Crystal record: Sr2GaSbP (P21/m)

The starting structure is a calculated one from the Alexandria database (agm005002347).

Our DFT code relaxed the cell in r2SCAN, with our DFT code's soft PAW datasets, plane waves to 500 eV, Gaussian smearing of 0.1 eV. A copy was also relaxed with PBEsol (our DFT code) and the machine-learned potential MACE-MPA-0.

Computing times, on virtual CPUs of a shared Intel Xeon server
Method | k-points | One run
r2SCAN (our DFT code) | 4×7×3 | 2.1 min on 1 CPU
r2SCAN (VASP) | 4×7×3 | not given
PBEsol (our DFT code) | 4×7×3 | 89 s on 1 CPU
r2SCAN+SOC (our DFT code) | 4×7×3 | 2.9 min on 2 CPUs
r2SCAN-L (VASP) | 4×7×3 | not given
HSE06 (our DFT code) | 4×7×3 | 2.8 min on 4 CPUs
HSE12 (VASP) | 3×4×2 | not given
MACE-MPA-0 | n/a | under 1 s on 1 CPU
One run is the wall time to compute the 10-atom cell from scratch, at fixed geometry with those k-points, plus any analysis of its bands, orbitals and charges, which differs between methods.

The formation energy's elemental references include orthorhombic P. The density of states is a broadened average over interpolated bands, and can be 20% or more from the value at the Fermi level itself.

The crystal is monoclinic (P21/m). Its primitive cell in fractional coordinates:
a, b, c = 7.392, 4.445, 9.711 Å; α, β, γ = 90°, 107.52°, 90°
P 0.8301 0.75 0.8178
P 0.1699 0.25 0.1822
Ga 0.5088 0.75 0.7691
Ga 0.4912 0.25 0.2309
Sr 0.2114 0.75 0.3947
Sr 0.7886 0.25 0.6053
Sr 0.2354 0.75 0.9814
Sr 0.7646 0.25 0.0186
Sb 0.7008 0.75 0.309
Sb 0.2992 0.25 0.691

Property | Method and value
Formation energy (eV/atom) | r2SCAN gives −0.976, PBEsol gives −0.826, MACE-MPA-0 gives −0.843
Volume per atom (Å³) | r2SCAN gives 30.43, PBEsol gives 29.14, MACE-MPA-0 gives 30.46
Bulk modulus (GPa) | PBEsol gives 26, MACE-MPA-0 gives 32
Density of states at E_F (states/eV per atom) | r2SCAN gives 0.38, PBEsol gives 0.37

It has no band gap in r2SCAN. It has none in HSE06 either.

At 0 K, PBEsol finds no imaginary vibration at the zone centre.